Crystal record: ZrTiSi (Pma2)

ZrTiSi was built from Ti2Si (P4/nmm) by making a 2 + 2 superlattice of Ti and Zr (110) planes.

The geometry is from r2SCAN (500 eV cutoff) under symmetry constraints. Values from the hybrid HSE06, PBEsol and the machine-learned potential PET-MAD-S 1.6 follow a separate relaxation.

Computing times, on virtual CPUs of a shared AMD EPYC server
Method | k-points | One run
r2SCAN | 6×6×4 | 89 s on 1 CPU
PBEsol | 6×6×4 | 70 s on 1 CPU
HSE06 | 6×6×4 | 2 min on 6 CPUs
PET-MAD-S 1.6 | n/a | under 1 s on 1 CPU
One run is the wall time to compute the 12-atom cell from scratch, at fixed geometry with those k-points, plus any analysis of its bands, orbitals and charges, which differs between methods.

r2SCAN: This metal's shear constants change too much with the k-mesh or smearing to give. HSE06 tends to make a metal's bands too wide and its moments too large, so a GGA is often nearer to measurement. The density of states is a broadened average over interpolated bands, and can be 20% or more from the value at the Fermi level itself.

The crystal is orthorhombic (Pma2). Its primitive cell in POSCAR format:
ZrTiSi
1.0
0 5.3986 0
0 0 5.3617
7.3614 0 0
Si Zr Ti
4 4 4
Direct
0.75 0.2638 0.2675
0.25 0.7403 0.2768
0.25 0.2638 0.7325
0.75 0.7403 0.7232
0 0.9966 0
0.5 0.9966 0
0.75 0.2467 0.6371
0.25 0.2467 0.3629
0.5 0.5009 0
0 0.5009 0
0.25 0.7516 0.6418
0.75 0.7516 0.3582

Property | r2SCAN | HSE06 | PBEsol | PET-MAD-S 1.6
Formation energy (eV/atom) | −0.633 | −0.638 | −0.660 | −0.633
Volume per atom (Å³) | 17.76 | 17.60 | 17.26 | 17.83
Bulk modulus (GPa) | 125 | n/a | 130 | 116
Density of states within 0.4 eV of E_F (states/eV per atom) | 0.78 | 0.61 | 0.81 | n/a
Shear modulus (GPa) | n/a | n/a | 53 | 49
Debye temperature from elasticity (K) | n/a | n/a | 405 | 392

It has no band gap in r2SCAN, and the states at the Fermi level are mainly Ti d and Zr d. It has none in HSE06 either.

At 0 K, PBEsol finds no imaginary vibration at the zone centre.